Computed properties of CsLi2LaCl6 (R-3)

This crystal was modelled from CsLi2BiCl6 (R-3) by replacing Bi by La.

Method
Our DFT code relaxed the cell in r2SCAN, with our DFT code's soft PAW datasets, plane waves to 500 eV, Gaussian smearing of 0.02 eV. That geometry also served for the hybrid HSE06 (our DFT code). A copy was also relaxed with PBEsol (our DFT code).

Computing times, on virtual CPUs of a shared AMD EPYC server
Method | k-points | One run
r2SCAN (our DFT code) | 5×5×5 | 67 s on 1 CPU
PBEsol (our DFT code) | 5×5×5 | 35 s on 1 CPU
MS2 (VASP) | 5×5×5 | not given
MGGAC (VASP) | 5×5×5 | not given
DD-RSH-CAM (VASP) | 3×3×3 | not given
HSE06 (our DFT code) | 3×3×3 | 49 s on 1 CPU
HSE06+BSE (VASP) | 4×4×4 | not given
One run is the wall time to compute the 10-atom cell from scratch, at fixed geometry with those k-points, plus any analysis of its bands, orbitals and charges, which differs between methods. One run of DD-RSH-CAM (VASP) leaves out the run for its permittivity. The time of a method with +BSE in its name includes its semilocal bands and screening, but not the run whose gap it borrows.

Structure
The crystal is trigonal (R-3). Its primitive cell in extended XYZ format, in Å:
10
Lattice="-3.382 0 5.8577 -6.7639 0 0 3.382 -8.3331 -1.9526" pbc="T T T"
Li -6.764 -4.049 3.905
Li 0 -4.285 0
Cl -2.193 -5.617 4.019
Cl -4.571 -2.716 -0.114
Cl -2.187 -5.617 -0.11
Cl -4.577 -2.716 4.015
Cl -5.766 -5.617 1.949
Cl -0.998 -2.716 1.956
Cs 0 0 0
La -3.382 -4.167 1.953

Cs has 6 Cl at 3.49 Å; Li has 6 Cl at 2.56 to 2.70 Å; La has 6 Cl at 2.79 Å.

Properties
Band gap (eV): r2SCAN gives 5.30, HSE06 gives 6.63, PBEsol gives 4.81
Formation energy (eV/atom): r2SCAN gives −2.368, PBEsol gives −2.134
Volume per atom (Å³): r2SCAN gives 33.02, PBEsol gives 31.69
Mean static permittivity: r2SCAN gives 8.9, PBEsol gives 8.2
Bulk modulus (GPa): PBEsol gives 15
Long-wavelength refractive index: r2SCAN gives 1.55, PBEsol gives 1.61

In r2SCAN the valence edge is mainly Cl p; the conduction edge is mainly La f. The hybrid DD-RSH-CAM in the program VASP disagrees on the band gap, giving 8.97 eV.

Stability
At 0 K, r2SCAN finds no imaginary vibration at the zone centre.